VSn2Se6 (P-31m)

The starting structure is that of SnSe2 (P-3m1), with 1/3 of the Sn replaced by V in one ordered arrangement.

r2SCAN+D3(BJ): meta-GGA DFT (VASP), gave the structure
rev-vdW-DF2: plane-wave DFT (VASP), relaxed for itself
PBEsol: plane-wave DFT (GPAW), at the r2SCAN+D3(BJ) geometry

Computing times, on virtual CPUs of a shared Intel Xeon server
Method | k-points | One run
r2SCAN+D3(BJ) (VASP) | 5×5×5 | not given
r2SCAN+D3(BJ) (GPAW) | 5×5×5 | 6.8 min on 8 CPUs
rev-vdW-DF2 (VASP) | 5×5×5 | not given
PBEsol (GPAW) | 5×5×5 | 2.3 min on 2 CPUs
MS0 (VASP) | 5×5×5 | not given
r2SCAN+rVV10 (VASP) | 5×5×5 | not given
PBEsol+DMFT (w2dynamics) | 6×6×6 | not given
One run is the wall time to compute the 9-atom cell from scratch, at fixed geometry with those k-points, plus any analysis of its bands, orbitals and charges, which differs between methods. DMFT's k-points and times are for primitive cells, which can have fewer atoms, and one run covers its bands and all the iterations of its loop.

The density of states is a broadened average over interpolated bands, and can be 20% or more from the value at the Fermi level itself.

The crystal is trigonal (P-31m). Its primitive cell in POSCAR format:
VSn2Se6
1.0
6.5367 0 0
-3.2684 5.661 0
0 0 5.9288
V Se Sn
1 6 2
Direct
0 0 0
0.3075 0.3075 0.7477
0 0.3075 0.2523
0 0.6925 0.7477
0.6925 0.6925 0.2523
0.6925 0 0.7477
0.3075 0 0.2523
0.6667 0.3333 0
0.3333 0.6667 0

Property | Method and value
Formation energy (eV/atom) | r2SCAN+D3(BJ) gives −0.489, rev-vdW-DF2 gives −0.412
Volume per atom (Å³) | r2SCAN+D3(BJ) gives 24.38, rev-vdW-DF2 gives 24.33
Density of states at E_F (states/eV per atom) | r2SCAN+D3(BJ) gives 0.39, rev-vdW-DF2 gives 0.52, PBEsol gives 0.46

It has no band gap in r2SCAN+D3(BJ), and the states at the Fermi level are mainly V d and Se p. The hybrid HSE06+D3(BJ) in the program VASP has no result, as it failed a test of convergence. Dynamical mean-field theory (PBEsol+DMFT in w2dynamics; U = 4.9 eV and J = 0.64 eV on V d; a static U of 3 eV on Se p) describes the paramagnet at 600 K. Such results depend on U and J, and some true Mott insulators stay metals. The paramagnet is a Fermi liquid. It has a mass enhancement of 1.4 and no large unscreened d moment.